Relaxed structures: NaAsTe2

In NaAsTe2, every Na atom was replaced by K, Rb or Cs. Each began in the structure of NaAsTe2, and the atoms and the lattice relaxed within its symmetry.

NaAsTe2 (R3m), relaxed in PBEsol (Quantum ESPRESSO):
{"group": "R3m", "cell": {"a": 4.142, "c": 22.895}, "sites": [["As", "3a", 0, 0, 0.8329], ["Na", "3a", 0, 0, 0.9999], ["Te", "3a", 0, 0, 0.2367], ["Te", "3a", 0, 0, 0.4292]]}

NaAsTe2 (R3m), relaxed in LDA (GPAW):
{"group": "R3m", "cell": {"a": 4.093, "c": 22.511}, "sites": [["As", "3a", 0, 0, 0.8329], ["Na", "3a", 0, 0, 0], ["Te", "3a", 0, 0, 0.2375], ["Te", "3a", 0, 0, 0.4284]]}

NaAsTe2 (R3m), relaxed in TPSS (VASP):
{"group": "R3m", "cell": {"a": 4.193, "c": 23.179}, "sites": [["As", "3a", 0, 0, 0.8329], ["Na", "3a", 0, 0, 0], ["Te", "3a", 0, 0, 0.2367], ["Te", "3a", 0, 0, 0.4292]]}

NaAsTe2 (R3m), relaxed in PBEsol+D3(BJ) (SIESTA):
{"group": "R3m", "cell": {"a": 4.104, "c": 22.506}, "sites": [["As", "3a", 0, 0, 0.8329], ["Na", "3a", 0, 0, 0], ["Te", "3a", 0, 0, 0.2394], ["Te", "3a", 0, 0, 0.4264]]}

KAsTe2 (R3m), relaxed in LDA (GPAW):
{"group": "R3m", "cell": {"a": 4.158, "c": 24.051}, "sites": [["As", "3a", 0, 0, 0.833], ["K", "3a", 0, 0, 0.9998], ["Te", "3a", 0, 0, 0.2315], ["Te", "3a", 0, 0, 0.4345]]}

KAsTe2 (R3m), relaxed in TPSS (VASP):
{"group": "R3m", "cell": {"a": 4.281, "c": 24.915}, "sites": [["As", "3a", 0, 0, 0.833], ["K", "3a", 0, 0, 0.9997], ["Te", "3a", 0, 0, 0.2301], ["Te", "3a", 0, 0, 0.436]]}

KAsTe2 (R3m), relaxed in PBEsol+D3(BJ) (SIESTA):
{"group": "R3m", "cell": {"a": 4.172, "c": 24.144}, "sites": [["As", "3a", 0, 0, 0.833], ["K", "3a", 0, 0, 0.9998], ["Te", "3a", 0, 0, 0.2329], ["Te", "3a", 0, 0, 0.4331]]}

RbAsTe2 (R3m), relaxed in LDA (GPAW):
{"group": "R3m", "cell": {"a": 4.189, "c": 24.883}, "sites": [["As", "3a", 0, 0, 0.167], ["Rb", "3a", 0, 0, 0.0002], ["Te", "3a", 0, 0, 0.5628], ["Te", "3a", 0, 0, 0.7712]]}

RbAsTe2 (R3m), relaxed in TPSS (VASP):
{"group": "R3m", "cell": {"a": 4.315, "c": 25.684}, "sites": [["As", "3a", 0, 0, 0.833], ["Rb", "3a", 0, 0, 0.9997], ["Te", "3a", 0, 0, 0.2276], ["Te", "3a", 0, 0, 0.4385]]}

RbAsTe2 (R3m), relaxed in PBEsol+D3(BJ) (SIESTA):
{"group": "R3m", "cell": {"a": 4.2, "c": 24.961}, "sites": [["As", "3a", 0, 0, 0.833], ["Rb", "3a", 0, 0, 0.9998], ["Te", "3a", 0, 0, 0.2302], ["Te", "3a", 0, 0, 0.4358]]}

CsAsTe2 (R3m), relaxed in PBEsol (Quantum ESPRESSO):
{"group": "R3m", "cell": {"a": 4.269, "c": 26.113}, "sites": [["As", "3a", 0, 0, 0.167], ["Cs", "3a", 0, 0, 0.0004], ["Te", "3a", 0, 0, 0.5595], ["Te", "3a", 0, 0, 0.7743]]}

CsAsTe2 (R3m), relaxed in LDA (GPAW):
{"group": "R3m", "cell": {"a": 4.213, "c": 25.843}, "sites": [["As", "3a", 0, 0, 0.833], ["Cs", "3a", 0, 0, 0.9997], ["Te", "3a", 0, 0, 0.2261], ["Te", "3a", 0, 0, 0.4401]]}

CsAsTe2 (R3m), relaxed in TPSS (VASP):
{"group": "R3m", "cell": {"a": 4.347, "c": 26.58}, "sites": [["As", "3a", 0, 0, 0.167], ["Cs", "3a", 0, 0, 0.0004], ["Te", "3a", 0, 0, 0.5588], ["Te", "3a", 0, 0, 0.775]]}

CsAsTe2 (R3m), relaxed in PBEsol+D3(BJ) (SIESTA):
{"group": "R3m", "cell": {"a": 4.221, "c": 25.875}, "sites": [["As", "3a", 0, 0, 0.8329], ["Cs", "3a", 0, 0, 0.9999], ["Te", "3a", 0, 0, 0.2275], ["Te", "3a", 0, 0, 0.4385]]}
